Relaxed structures: MgHgTe2

In MgHgTe2, every Te atom was replaced by S or Se. Each began in the structure of MgHgTe2, and the atoms and the lattice relaxed within its symmetry.

MgHgTe2 (I-42d), relaxed in PBEsol (our DFT code):
{"group": "I-42d", "cell": {"a": 6.456, "c": 13.011}, "sites": [["Hg", "4b", 0, 0, 0.5], ["Mg", "4a", 0, 0, 0], ["Te", "8d", 0.2455, 0.75, 0.125]]}

MgHgTe2 (I-42d), relaxed in r2SCAN-L (VASP):
{"group": "I-42d", "cell": {"a": 6.512, "c": 13.109}, "sites": [["Hg", "4b", 0, 0, 0.5], ["Mg", "4a", 0, 0, 0], ["Te", "8d", 0.2378, 0.75, 0.125]]}

MgHgTe2 (I-42d), relaxed in SCAN (VASP):
{"group": "I-42d", "cell": {"a": 6.448, "c": 13.023}, "sites": [["Hg", "4b", 0, 0, 0.5], ["Mg", "4a", 0, 0, 0], ["Te", "8d", 0.2464, 0.75, 0.125]]}

MgHgTe2 (I-42d), relaxed in PBEsol+D3(BJ) (SIESTA):
{"group": "I-42d", "cell": {"a": 6.387, "c": 13.002}, "sites": [["Hg", "4b", 0, 0, 0.5], ["Mg", "4a", 0, 0, 0], ["Te", "8d", 0.245, 0.75, 0.125]]}

MgHgS2 (I-42d), relaxed in r2SCAN-L (VASP):
{"group": "I-42d", "cell": {"a": 5.785, "c": 11.623}, "sites": [["Hg", "4b", 0, 0, 0.5], ["Mg", "4a", 0, 0, 0], ["S", "8d", 0.2261, 0.75, 0.125]]}

MgHgS2 (I-42d), relaxed in SCAN (VASP):
{"group": "I-42d", "cell": {"a": 5.746, "c": 11.601}, "sites": [["Hg", "4b", 0, 0, 0.5], ["Mg", "4a", 0, 0, 0], ["S", "8d", 0.2317, 0.75, 0.125]]}

MgHgS2 (I-42d), relaxed in PBEsol+D3(BJ) (SIESTA):
{"group": "I-42d", "cell": {"a": 5.674, "c": 11.678}, "sites": [["Hg", "4b", 0, 0, 0.5], ["Mg", "4a", 0, 0, 0], ["S", "8d", 0.2339, 0.75, 0.125]]}

MgHgSe2 (I-42d), relaxed in r2SCAN (our DFT code):
{"group": "I-42d", "cell": {"a": 6.042, "c": 12.194}, "sites": [["Hg", "4b", 0, 0, 0.5], ["Mg", "4a", 0, 0, 0], ["Se", "8d", 0.2346, 0.75, 0.125]]}

MgHgSe2 (I-42d), relaxed in SCAN (VASP):
{"group": "I-42d", "cell": {"a": 6.009, "c": 12.176}, "sites": [["Hg", "4b", 0, 0, 0.5], ["Mg", "4a", 0, 0, 0], ["Se", "8d", 0.2349, 0.75, 0.125]]}
